Relaxed structures: Ga2AlN3

One point defect at a time was put into Ga2AlN3: N vacancy (site 3 of 6); N vacancy (site 6 of 6); Cu interstitial. The perfect cell has 36 atoms. Its lattice was held, and the atoms relaxed.

Ga2AlN3 (Cm), relaxed in r2SCAN:
{"group": "Cm", "cell": {"a": 11.615, "b": 3.157, "c": 7.491, "beta": 105.07}, "sites": [["Al", "2a", 0.2791, 0, 0.0559], ["Al", "2a", 0.4447, 0.5, 0.3867], ["Ga", "2a", 0.0557, 0.5, 0.1124], ["Ga", "2a", 0.1115, 0.5, 0.7218], ["Ga", "2a", 0.2236, 0, 0.4428], ["Ga", "2a", 0.3882, 0.5, 0.7777], ["N", "2a", 0.0941, 0, 0.5648], ["N", "2a", 0.1548, 0, 0.1775], ["N", "2a", 0.2637, 0.5, 0.9103], ["N", "2a", 0.3221, 0.5, 0.512], ["N", "2a", 0.4274, 0, 0.2397], ["N", "2a", 0.4851, 0, 0.8485]]}

A neutral N vacancy (site 3 of 6) in Ga2AlN3 (Cm), 36-atom cell, spin-polarized, relaxed in r2SCAN:
35
Lattice="-1.9569 0 7.2311 5.8076 -4.7352 0.0071 5.8076 4.7352 0.0071" pbc="T T T"
Al 8.938 -1.578 0.428
Al 3.125 -0.009 0.391
Al 8.933 1.588 0.398
Ga 6.228 -3.161 0.824
Ga 6.228 0.004 0.824
Ga 6.152 3.157 0.775
N 7.249 -1.578 1.302
N 1.434 -0.021 1.259
N 7.242 1.6 1.266
N 4.481 -3.158 1.735
N 4.481 0.002 1.735
N 4.458 3.157 1.783
Al 4.416 -1.578 2.796
Al 10.218 0.005 2.825
Al 4.41 1.573 2.818
Ga 7.545 -1.578 3.223
Ga 1.748 0 3.197
Ga 7.556 1.578 3.204
N 2.752 -1.578 3.699
N 2.754 1.589 3.746
N 8.561 -0.011 3.753
N 5.795 -1.578 4.094
N 0.017 0.025 4.056
N 5.825 1.553 4.063
Ga 5.703 -3.16 5.222
Ga 5.703 0.004 5.222
Ga 5.648 3.157 5.19
Ga 2.986 -1.578 5.617
Ga 8.834 -0.077 5.689
Ga 3.026 1.656 5.682
N 3.98 -3.182 6.141
N 3.98 0.025 6.141
N 1.282 -1.578 6.562
N 7.089 -0.007 6.599
N 1.282 1.585 6.592

A neutral N vacancy (site 3 of 6) in Ga2AlN3 (Cm), 36-atom cell, spin-polarized, relaxed in PBE:
35
Lattice="-1.9785 0 7.303 5.867 -4.7817 0.0058 5.867 4.7817 0.0058" pbc="T T T"
Al 9.028 -1.594 0.422
Al 3.165 0.002 0.408
Al 9.032 1.592 0.414
Ga 6.294 -3.189 0.829
Ga 6.294 0.001 0.829
Ga 6.278 3.188 0.757
N 7.33 -1.594 1.305
N 1.461 -0.007 1.284
N 7.328 1.601 1.29
N 4.532 -3.188 1.759
N 4.532 0.001 1.759
N 4.536 3.188 1.754
Al 4.453 -1.594 2.827
Al 10.32 -0.002 2.834
Al 4.453 1.596 2.829
Ga 7.614 -1.594 3.244
Ga 1.751 -0.004 3.238
Ga 7.618 1.598 3.244
N 2.773 -1.594 3.74
N 8.644 -0.008 3.759
N 2.776 1.602 3.753
N 5.849 -1.594 4.13
N -0.015 0 4.124
N 5.852 1.594 4.13
Ga 5.75 -3.187 5.28
Ga 5.75 -0.001 5.28
Ga 5.707 3.188 5.292
Ga 3.011 -1.594 5.679
Ga 8.923 -0.071 5.716
Ga 3.056 1.665 5.71
N 4.012 -3.204 6.202
N 4.012 0.016 6.202
N 1.286 -1.594 6.652
N 7.167 -0.007 6.662
N 1.3 1.601 6.656

A neutral N vacancy (site 6 of 6) in Ga2AlN3 (Cm), 36-atom cell, spin-polarized, relaxed in r2SCAN:
35
Lattice="-1.9569 0 7.2311 5.8076 -4.7352 0.0071 5.8076 4.7352 0.0071" pbc="T T T"
Al 8.966 -1.585 0.407
Al 3.141 0 0.39
Al 8.966 1.585 0.407
Ga 6.251 -3.149 0.815
Ga 6.229 0 0.791
Ga 6.251 3.149 0.815
N 7.287 -1.552 1.282
N 1.461 0 1.272
N 7.287 1.552 1.282
N 4.503 -3.16 1.744
N 4.493 0 1.725
N 4.503 3.16 1.744
Al 4.403 -1.568 2.799
Al 10.211 0 2.839
Al 4.403 1.568 2.799
Ga 7.54 -1.556 3.222
Ga 1.73 0 3.195
Ga 7.54 1.556 3.222
N 2.732 -1.584 3.688
N 2.732 1.584 3.688
N 8.55 0 3.784
N 5.79 -1.57 4.076
N -0.002 0 4.086
N 5.79 1.57 4.076
Ga 5.685 -3.144 5.209
Ga 5.685 3.144 5.209
Ga 5.68 0 5.295
Ga 2.979 -1.589 5.606
Ga 2.979 1.589 5.606
Ga 8.741 0 5.773
N 3.991 -3.136 6.143
N 3.898 0 6.132
N 3.991 3.136 6.143
N 1.278 -1.598 6.571
N 1.278 1.598 6.571

A neutral N vacancy (site 6 of 6) in Ga2AlN3 (Cm), 36-atom cell, spin-polarized, relaxed in PBE:
35
Lattice="-1.9785 0 7.303 5.867 -4.7817 0.0058 5.867 4.7817 0.0058" pbc="T T T"
Al 9.056 -1.609 0.417
Al 3.173 0 0.398
Al 9.056 1.609 0.417
Ga 6.312 -3.183 0.822
Ga 6.294 0 0.801
Ga 6.312 3.183 0.822
N 7.363 -1.57 1.29
N 1.478 0 1.284
N 7.363 1.57 1.29
N 4.538 0 1.744
N 4.547 -3.191 1.761
N 4.547 3.191 1.761
Al 4.449 -1.583 2.826
Al 4.449 1.583 2.826
Al 10.313 0 2.861
Ga 7.618 -1.575 3.249
Ga 1.747 0 3.228
Ga 7.618 1.575 3.249
N 2.765 -1.598 3.725
N 2.765 1.598 3.725
N 8.637 0 3.808
N 5.85 -1.591 4.109
N -0.008 0 4.123
N 5.85 1.591 4.109
Ga 5.738 -3.176 5.261
Ga 5.749 0 5.34
Ga 5.738 3.176 5.261
Ga 3.009 -1.601 5.664
Ga 3.009 1.601 5.664
Ga 8.818 0 5.816
N 4.022 -3.171 6.204
N 3.949 0 6.194
N 4.022 3.171 6.204
N 1.289 -1.609 6.64
N 1.289 1.609 6.64

A neutral Cu interstitial in Ga2AlN3 (Cm), 36-atom cell, relaxed in r2SCAN:
37
Lattice="-1.9569 0 7.2311 5.8076 -4.7352 0.0071 5.8076 4.7352 0.0071" pbc="T T T"
Al 3.139 -0.021 0.421
Al 8.946 1.6 0.428
Al 8.928 -1.578 0.555
Ga 6.249 -3.164 0.824
Ga 6.249 0.007 0.824
Ga 6.263 3.157 0.811
N 7.24 -1.578 1.32
N 1.457 -0.006 1.286
N 7.264 1.584 1.293
N 4.516 -3.146 1.718
N 4.516 -0.011 1.718
N 4.538 3.157 1.747
Al 4.387 -1.578 2.772
Al 10.267 0.016 2.772
Al 4.459 1.562 2.765
Ga 7.602 -1.578 3.198
Ga 1.761 -0.001 3.187
Ga 7.569 1.58 3.194
N 2.812 1.531 3.644
N 2.738 -1.578 3.698
N 8.62 0.048 3.651
N 5.696 -1.578 4.071
N 0.019 -0.022 4.056
N 5.827 1.6 4.063
Ga 5.58 -3.267 5.206
Ga 5.58 0.11 5.206
Ga 5.751 3.157 5.217
Cu 7.121 -1.578 5.466
Ga 2.991 -1.578 5.612
Ga 8.841 -0.013 5.605
Ga 3.034 1.591 5.598
N 4.071 3.157 6.143
N 3.943 -3.165 6.156
N 3.943 0.008 6.156
N 1.314 -1.578 6.587
N 7.045 0.029 6.668
N 1.237 1.55 6.661

A neutral Cu interstitial in Ga2AlN3 (Cm), 36-atom cell, relaxed in PBE:
37
Lattice="-1.9785 0 7.303 5.867 -4.7817 0.0058 5.867 4.7817 0.0058" pbc="T T T"
Al 3.171 -0.021 0.425
Al 9.038 1.614 0.431
Al 9.028 -1.594 0.554
Ga 6.31 -3.196 0.834
Ga 6.31 0.008 0.834
Ga 6.323 3.188 0.821
N 7.32 -1.594 1.312
N 1.475 -0.005 1.295
N 7.342 1.599 1.301
N 4.556 -3.179 1.739
N 4.556 -0.009 1.739
N 4.577 3.188 1.771
Al 4.433 -1.594 2.798
Al 10.361 0.014 2.802
Al 4.494 1.58 2.796
Ga 7.674 -1.594 3.201
Ga 1.777 -0.001 3.22
Ga 7.644 1.595 3.226
N 2.772 -1.594 3.733
N 8.697 0.037 3.699
N 2.83 1.557 3.693
N 5.775 -1.594 4.093
N 0.012 -0.027 4.091
N 5.879 1.621 4.097
Ga 5.64 -3.301 5.249
Ga 5.64 0.113 5.249
Ga 5.796 3.188 5.272
Cu 7.196 -1.594 5.513
Ga 3.015 -1.594 5.668
Ga 8.938 0.007 5.67
Ga 3.071 1.587 5.664
N 3.991 -3.185 6.218
N 3.991 -0.003 6.218
N 4.089 3.188 6.202
N 1.321 -1.594 6.656
N 7.134 0.028 6.73
N 1.267 1.566 6.724
